Relaxed structures: BaPbO3

In BaPbO3, every Ba atom was replaced by Ca, Sr or Cd. Each began in the structure of BaPbO3, and the atoms and the lattice relaxed within its symmetry.

BaPbO3 (R-3), relaxed in optB88-vdW (VASP):
{"group": "R-3", "cell": {"a": 6.002, "c": 17.138}, "sites": [["Ba", "6c", 0, 0, 0.1295], ["O", "18f", 0.0172, 0.4116, 0.9248], ["Pb", "6c", 0, 0, 0.3432]]}

BaPbO3 (R-3), relaxed in r2SCAN+rVV10 (our DFT code):
{"group": "R-3", "cell": {"a": 5.912, "c": 17.081}, "sites": [["Ba", "6c", 0, 0, 0.1294], ["O", "18f", 0.0152, 0.4149, 0.9258], ["Pb", "6c", 0, 0, 0.3427]]}

BaPbO3 (R-3), relaxed in HSE06 (our DFT code):
{"group": "R-3", "cell": {"a": 5.896, "c": 17.241}, "sites": [["Ba", "6c", 0, 0, 0.1302], ["O", "18f", 0.0144, 0.6047, 0.9278], ["Pb", "6c", 0, 0, 0.3421]]}

BaPbO3 (R-3), relaxed in HISS+SOC (our DFT code):
{"group": "R-3", "cell": {"a": 5.848, "c": 17.171}, "sites": [["Ba", "6c", 0, 0, 0.1307], ["O", "18f", 0.0138, 0.4113, 0.9284], ["Pb", "6c", 0, 0, 0.3422]]}

BaPbO3 (R-3), relaxed in LDA (SIESTA):
{"group": "R-3", "cell": {"a": 5.927, "c": 16.858}, "sites": [["Ba", "6c", 0, 0, 0.1294], ["O", "18f", 0.0188, 0.4157, 0.924], ["Pb", "6c", 0, 0, 0.3441]]}

CaPbO3 (R-3), relaxed in PBEsol (our DFT code):
{"group": "R-3", "cell": {"a": 5.705, "c": 15.294}, "sites": [["Ca", "6c", 0, 0, 0.1392], ["O", "18f", 0.0215, 0.3044, 0.2533], ["Pb", "6c", 0, 0, 0.3516]]}

CaPbO3 (R-3), relaxed in r2SCAN+rVV10 (our DFT code):
{"group": "R-3", "cell": {"a": 5.698, "c": 15.258}, "sites": [["Ca", "6c", 0, 0, 0.1391], ["O", "18f", 0.0225, 0.7174, 0.2537], ["Pb", "6c", 0, 0, 0.3518]]}

CaPbO3 (R-3), relaxed in HSE06 (our DFT code):
{"group": "R-3", "cell": {"a": 5.683, "c": 15.391}, "sites": [["Ca", "6c", 0, 0, 0.1393], ["O", "18f", 0.0246, 0.7175, 0.2549], ["Pb", "6c", 0, 0, 0.3506]]}

CaPbO3 (R-3), relaxed in HISS+SOC (our DFT code):
{"group": "R-3", "cell": {"a": 5.641, "c": 15.296}, "sites": [["Ca", "6c", 0, 0, 0.1395], ["O", "18f", 0.0254, 0.6401, 0.9222], ["Pb", "6c", 0, 0, 0.3509]]}

CaPbO3 (R-3), relaxed in LDA (SIESTA):
{"group": "R-3", "cell": {"a": 5.706, "c": 15.053}, "sites": [["Ca", "6c", 0, 0, 0.1387], ["O", "18f", 0.0186, 0.3005, 0.2521], ["Pb", "6c", 0, 0, 0.354]]}

SrPbO3 (R-3), relaxed in PBEsol (our DFT code):
{"group": "R-3", "cell": {"a": 5.829, "c": 16.103}, "sites": [["O", "18f", 0.0224, 0.626, 0.9229], ["Pb", "6c", 0, 0, 0.3471], ["Sr", "6c", 0, 0, 0.1351]]}

SrPbO3 (R-3), relaxed in r2SCAN+rVV10 (our DFT code):
{"group": "R-3", "cell": {"a": 5.822, "c": 16.092}, "sites": [["O", "18f", 0.0216, 0.624, 0.9233], ["Pb", "6c", 0, 0, 0.3471], ["Sr", "6c", 0, 0, 0.1348]]}

SrPbO3 (R-3), relaxed in HSE06 (our DFT code):
{"group": "R-3", "cell": {"a": 5.804, "c": 16.219}, "sites": [["O", "18f", 0.0202, 0.6241, 0.9247], ["Pb", "6c", 0, 0, 0.3463], ["Sr", "6c", 0, 0, 0.1353]]}

SrPbO3 (R-3), relaxed in HISS+SOC (our DFT code):
{"group": "R-3", "cell": {"a": 5.757, "c": 16.129}, "sites": [["O", "18f", 0.0195, 0.6222, 0.9253], ["Pb", "6c", 0, 0, 0.3465], ["Sr", "6c", 0, 0, 0.1357]]}

SrPbO3 (R-3), relaxed in LDA (SIESTA):
{"group": "R-3", "cell": {"a": 5.833, "c": 15.904}, "sites": [["O", "18f", 0.0257, 0.6275, 0.9217], ["Pb", "6c", 0, 0, 0.3489], ["Sr", "6c", 0, 0, 0.1348]]}

CdPbO3 (R-3), relaxed in optB88-vdW (VASP):
{"group": "R-3", "cell": {"a": 5.764, "c": 15.12}, "sites": [["Cd", "6c", 0, 0, 0.1345], ["O", "18f", 0.0155, 0.3013, 0.252], ["Pb", "6c", 0, 0, 0.3528]]}

CdPbO3 (R-3), relaxed in r2SCAN+rVV10 (our DFT code):
{"group": "R-3", "cell": {"a": 5.668, "c": 14.907}, "sites": [["Cd", "6c", 0, 0, 0.1354], ["O", "18f", 0.017, 0.7141, 0.2527], ["Pb", "6c", 0, 0, 0.3532]]}

CdPbO3 (R-3), relaxed in HISS+SOC (our DFT code):
{"group": "R-3", "cell": {"a": 5.599, "c": 14.996}, "sites": [["Cd", "6c", 0, 0, 0.136], ["O", "18f", 0.0198, 0.3063, 0.2547], ["Pb", "6c", 0, 0, 0.3518]]}

CdPbO3 (R-3), relaxed in LDA (SIESTA):
{"group": "R-3", "cell": {"a": 5.684, "c": 14.723}, "sites": [["Cd", "6c", 0, 0, 0.1343], ["O", "18f", 0.013, 0.2974, 0.2509], ["Pb", "6c", 0, 0, 0.3562]]}

SrPbO3 (R-3), held on the lattice of BaPbO3, relaxed in r2SCAN (our DFT code):
{"group": "R-3", "cell": {"a": 5.929, "c": 17.229}, "sites": [["O", "18f", 0.0194, 0.6246, 0.9265], ["Pb", "6c", 0, 0, 0.3437], ["Sr", "6c", 0, 0, 0.135]]}

SrPbO3 (R-3), held on the lattice of BaPbO3, relaxed in PBEsol (our DFT code):
{"group": "R-3", "cell": {"a": 5.919, "c": 17.063}, "sites": [["O", "18f", 0.0207, 0.3942, 0.9256], ["Pb", "6c", 0, 0, 0.3442], ["Sr", "6c", 0, 0, 0.1352]]}

SrPbO3 (R-3), held on the lattice of BaPbO3, relaxed in r2SCAN+rVV10 (our DFT code):
{"group": "R-3", "cell": {"a": 5.912, "c": 17.081}, "sites": [["O", "18f", 0.0197, 0.6245, 0.926], ["Pb", "6c", 0, 0, 0.3442], ["Sr", "6c", 0, 0, 0.1355]]}

SrPbO3 (R-3), held on the lattice of BaPbO3, relaxed in HSE06 (our DFT code):
{"group": "R-3", "cell": {"a": 5.896, "c": 17.25}, "sites": [["O", "18f", 0.0179, 0.3938, 0.9277], ["Pb", "6c", 0, 0, 0.343], ["Sr", "6c", 0, 0, 0.1337]]}

SrPbO3 (R-3), held on the lattice of BaPbO3, relaxed in HISS+SOC (our DFT code):
{"group": "R-3", "cell": {"a": 5.848, "c": 17.172}, "sites": [["O", "18f", 0.017, 0.3951, 0.9285], ["Pb", "6c", 0, 0, 0.3431], ["Sr", "6c", 0, 0, 0.1342]]}

SrPbO3 (R-3), held on the lattice of BaPbO3, relaxed in LDA (SIESTA):
{"group": "R-3", "cell": {"a": 5.927, "c": 16.858}, "sites": [["O", "18f", 0.0239, 0.628, 0.9243], ["Pb", "6c", 0, 0, 0.3458], ["Sr", "6c", 0, 0, 0.1363]]}
